Relaxed structures: MgCd2ZnO4

In MgCd2ZnO4, every Mg atom was replaced by Ca or Cu. Each began in the structure of MgCd2ZnO4, and the atoms and the lattice relaxed within its symmetry.

MgCd2ZnO4 (Pm), relaxed in PBE (Quantum ESPRESSO):
{"group": "Pm", "cell": {"a": 5.396, "b": 3.444, "c": 6.179, "beta": 90.05}, "sites": [["Cd", "1a", 0.0108, 0, 0.3495], ["Cd", "1b", 0.5134, 0.5, 0.15], ["Mg", "1a", 0.5049, 0, 0.6726], ["O", "1a", 0.132, 0, 0.6938], ["O", "1a", 0.5936, 0, 0.3626], ["O", "1b", 0.0953, 0.5, 0.1385], ["O", "1b", 0.6276, 0.5, 0.805], ["Zn", "1b", 0.0012, 0.5, 0.8281]]}
